Crystal record: Sn2Cd3S3Se2 (R3m)

This crystal was built from Mg2Cd3S3Se2 (R3m; itself made from CdS by substitution) by replacing Mg by Sn.

The geometry is from HSE06 (VASP, 450 eV cutoff) under symmetry constraints. Single-point runs followed with TPSS (VASP). Values from r2SCAN (VASP) and the machine-learned potential PET-OMat-S follow a separate relaxation.

Computing times, on virtual CPUs of a shared Intel Xeon server
Method | k-points | One run
HSE06 (VASP) | 3×3×3 | 6 min on 12 CPUs
r2SCAN (VASP) | 8×8×8 | 5 min on 12 CPUs
TPSS (VASP) | 8×8×8 | 22 min on 4 CPUs
PET-OMat-S | n/a | under 1 s on 1 CPU
One run is the wall time to compute the 10-atom cell from scratch, at fixed geometry with those k-points, plus any analysis of its bands, orbitals and charges, which differs between methods. Semilocal runs correct the energies, forces and stresses of HSE06 (VASP) for a coarse k-mesh, and a single run's time leaves them out.

A machine-learned potential finds that this structure, once disturbed, distorts and gains at least 77 meV per atom. The formation energy's elemental references include the S8 molecule. The HSE06 k-mesh is coarse, which can put its gap about 0.1 eV off.

data_Sn2Cd3S3Se2
_symmetry_space_group_name_H-M 'R3m'
_symmetry_Int_Tables_number 160
_cell_length_a 4.25
_cell_length_b 4.25
_cell_length_c 57.524
_cell_angle_alpha 90
_cell_angle_beta 90
_cell_angle_gamma 120
loop_
_atom_site_label
_atom_site_fract_x
_atom_site_fract_y
_atom_site_fract_z
Sn1 0 0 0.8051
Sn2 0 0 0.3971
S1 0 0 0.5514
S2 0 0 0.16
S3 0 0 0.7526
Se1 0 0 0.9458
Se2 0 0 0.3427
Cd1 0 0 0.9929
Cd2 0 0 0.5968
Cd3 0 0 0.2058

At 0 K, PET-OMat-S finds a vibration that is very soft or unstable.

Property | Method and value
Band gap (eV) | HSE06 gives 1.00, r2SCAN gives 0.62, TPSS gives 0.61
Formation energy (eV/atom) | HSE06 gives −0.476, r2SCAN gives −0.505, PET-OMat-S gives −0.453
Volume per atom (Å³) | HSE06 gives 29.99, r2SCAN gives 29.83, PET-OMat-S gives 30.79
Harmonic-mean electron mass (m_e) | r2SCAN gives 0.643
Harmonic-mean hole mass (m_e) | r2SCAN gives 1.36

In HSE06 the gap is indirect.